Relaxed structures: Al7P3As3Sb

One point defect at a time was put into Al7P3As3Sb: Al vacancy (site 3 of 7); P vacancy (site 1 of 3); As vacancy (site 3 of 3). The perfect cell has 28 atoms. Its lattice was held, and the atoms relaxed.

Al7P3As3Sb (Imm2), relaxed in r2SCAN:
{"group": "Imm2", "cell": {"a": 4.004, "b": 4.004, "c": 39.614}, "sites": [["Al", "2b", 0, 0.5, 0.0018], ["Al", "2b", 0, 0.5, 0.1356], ["Al", "2b", 0, 0.5, 0.2864], ["Al", "2b", 0, 0.5, 0.43], ["Al", "2b", 0, 0.5, 0.5686], ["Al", "2b", 0, 0.5, 0.7193], ["Al", "2b", 0, 0.5, 0.8582], ["As", "2a", 0, 0, 0.3941], ["As", "2a", 0, 0, 0.8223], ["As", "2a", 0, 0, 0.9659], ["P", "2a", 0, 0, 0.1021], ["P", "2a", 0, 0, 0.2529], ["P", "2a", 0, 0, 0.5352], ["Sb", "2a", 0, 0, 0.6775]]}

Al7P3As3Sb (Imm2), relaxed in PBEsol:
{"group": "Imm2", "cell": {"a": 3.999, "b": 3.999, "c": 39.532}, "sites": [["Al", "2b", 0, 0.5, 0.002], ["Al", "2b", 0, 0.5, 0.1355], ["Al", "2b", 0, 0.5, 0.2862], ["Al", "2b", 0, 0.5, 0.4301], ["Al", "2b", 0, 0.5, 0.5687], ["Al", "2b", 0, 0.5, 0.7193], ["Al", "2b", 0, 0.5, 0.8581], ["As", "2a", 0, 0, 0.3941], ["As", "2a", 0, 0, 0.8222], ["As", "2a", 0, 0, 0.9661], ["P", "2a", 0, 0, 0.1021], ["P", "2a", 0, 0, 0.2528], ["P", "2a", 0, 0, 0.5354], ["Sb", "2a", 0, 0, 0.6774]]}

A neutral Al vacancy (site 3 of 7) in Al7P3As3Sb (Imm2), 28-atom cell, relaxed in r2SCAN (doubtful: the cell, or its vacuum, may be too small for this result):
27
Lattice="-4.0036 4.0036 0 -4.0036 -4.0036 0 2.0018 2.0018 19.8068" pbc="T T T"
As -4.004 -2.11 1.283
As -4.003 2.11 1.283
Al -2.002 -2.002 2.711
Al -2.002 2.002 2.712
As -5.295 0 3.999
As -2.712 0 3.999
Al -4.004 0 6.109
As -4.004 -2.203 7.081
As -4.003 2.203 7.081
Al -2.002 -2.002 8.461
Al -2.002 2.002 8.463
P -5.993 0.001 9.828
P -2.014 -0.001 9.828
Al -4.004 0 11.1
Al 0 0 11.077
Sb -3.998 2.008 12.815
Sb -0.006 1.996 12.815
Al -2.002 -2.002 14.464
Al -2.002 2.002 14.484
P -2.003 -0.012 15.78
P -2 4.015 15.78
Al -4.004 0 17.09
Al 0 0 17.088
P -3.962 2.002 18.384
P -0.042 2.001 18.384
Al -2.002 -2.002 19.598
Al -2.002 2.002 19.785

A neutral Al vacancy (site 3 of 7) in Al7P3As3Sb (Imm2), 28-atom cell, relaxed in PBEsol (doubtful: the cell, or its vacuum, may be too small for this result):
27
Lattice="-3.999 3.999 0 -3.999 -3.999 0 1.9995 1.9995 19.7661" pbc="T T T"
Al -3.999 0 0.012
As -4 -2.113 1.305
As -3.998 2.113 1.305
Al -2 -2 2.739
Al -2 2 2.74
As -5.286 0 4.034
As -2.712 0 4.034
Al -3.999 0 6.172
As -4 -2.273 7.014
As -3.998 2.273 7.014
Al -2 -2 8.403
Al -2 2 8.407
P -5.975 0.002 9.773
P -2.023 -0.002 9.773
Al 0 0 11.009
Al -3.999 0 11.061
Sb -3.99 2.016 12.76
Sb -0.009 1.983 12.76
Al -2 -2 14.431
Al -2 2 14.461
P -2.002 -0.015 15.75
P -1.997 4.014 15.75
Al -3.999 0 17.067
Al 0 0 17.062
P -3.949 2.001 18.358
P -0.05 1.998 18.358
Al -2 -2 19.563

A neutral P vacancy (site 1 of 3) in Al7P3As3Sb (Imm2), 28-atom cell, relaxed in r2SCAN:
27
Lattice="-4.0036 4.0036 0 -4.0036 -4.0036 0 2.0018 2.0018 19.8068" pbc="T T T"
As -4.004 -2.002 1.382
As -4.004 2.002 1.376
Al -6.004 1.992 2.827
Al -2.003 2.011 2.827
As -6.005 0 4.296
As -2.002 0 4.264
Al -3.979 0 5.733
Al -0.025 0 5.733
As -4.004 -2.002 7.192
As -4.004 2.002 7.192
Al -6.005 1.965 8.659
Al -2.002 2.038 8.659
P -2.002 0 9.862
Al -4.179 0 10.901
Al -3.828 4.003 10.901
Sb -4.004 2.002 12.612
Sb 0 2.002 12.612
Al -2.002 -1.959 14.317
Al -2.002 1.959 14.317
P -2.002 4.004 15.649
P -2.002 0 15.704
Al -4.018 0.001 17.029
Al -3.989 4.003 17.029
P -4.004 2.002 18.384
P 0 2.002 18.381
Al -2.004 -1.998 19.736
Al -2 1.998 19.736

A neutral P vacancy (site 1 of 3) in Al7P3As3Sb (Imm2), 28-atom cell, relaxed in PBEsol:
27
Lattice="-3.999 3.999 0 -3.999 -3.999 0 1.9995 1.9995 19.7661" pbc="T T T"
As -3.999 -2 1.384
As -3.999 2 1.374
Al -5.996 1.986 2.836
Al -2.002 2.013 2.836
As -5.999 0 4.321
As -2 0 4.274
Al -3.966 0 5.76
Al -0.033 0 5.76
As -3.999 -2 7.226
As -3.999 2 7.228
Al -6 1.941 8.707
Al -1.998 2.058 8.707
P -2 0 9.885
Al -4.243 -0.002 10.809
Al -3.755 4.002 10.809
Sb -3.999 2 12.537
Sb 0 2 12.541
Al -1.999 -1.942 14.257
Al -2 1.942 14.257
P -2 3.999 15.577
P -2 0 15.658
Al -4.021 0.001 16.973
Al -3.977 3.998 16.973
P -3.999 2 18.332
P 0 2 18.327
Al -2.003 -1.994 19.687
Al -1.996 1.994 19.687

A neutral As vacancy (site 3 of 3) in Al7P3As3Sb (Imm2), 28-atom cell, spin-polarized, relaxed in r2SCAN:
27
Lattice="-4.0036 4.0036 0 -4.0036 -4.0036 0 2.0018 2.0018 19.8068" pbc="T T T"
As -4.148 -2.004 1.418
As -4.181 2 1.463
Al -2.217 -2.004 2.938
Al -2.148 2 2.86
As -6.269 -0.052 4.354
As -2.266 0.048 4.355
Al -0.291 -0.14 5.838
Al -4.295 0.136 5.838
As -3.872 -2.004 6.994
Al -5.492 1.999 7.804
Al -1.434 2 8.772
P -1.828 -0.134 9.613
P -5.832 0.129 9.613
Al -3.838 -0.008 10.995
Al -3.839 4.007 10.996
Sb -3.931 1.999 12.676
Sb 0.042 2 12.687
Al -5.969 1.998 14.364
Al -1.967 2.001 14.388
P -2.019 -0.007 15.726
P -2.021 4.006 15.731
Al -4.038 -0.003 17.088
Al -0.04 -0.002 17.093
P -4.087 1.996 18.438
P -0.086 2.003 18.439
Al -2.105 2.013 19.802
Al 1.899 1.987 19.801

A neutral As vacancy (site 3 of 3) in Al7P3As3Sb (Imm2), 28-atom cell, spin-polarized, relaxed in PBEsol:
27
Lattice="-3.999 3.999 0 -3.999 -3.999 0 1.9995 1.9995 19.7661" pbc="T T T"
As -4.13 -2.002 1.415
As -4.172 1.998 1.469
Al -2.207 -2.002 2.947
Al -2.13 1.998 2.857
As -6.252 -0.055 4.365
As -2.254 0.051 4.364
Al -0.277 -0.164 5.847
Al -4.276 0.159 5.847
As -3.844 -2.002 6.991
Al -5.474 1.997 7.827
Al -1.451 1.997 8.754
P -1.837 -0.152 9.577
P -5.836 0.147 9.578
Al -3.844 -0.012 10.954
Al -3.845 4.006 10.955
Sb -3.937 1.997 12.634
Sb 0.024 1.998 12.65
Al -5.971 1.996 14.324
Al -1.979 1.999 14.356
P -2.023 -0.009 15.686
P -2.026 4.003 15.692
Al -4.035 -0.002 17.044
Al -0.043 -0.002 17.051
P -4.082 1.993 18.397
P -0.086 2.002 18.396
Al -2.099 2.014 19.757
Al 1.9 1.981 19.755
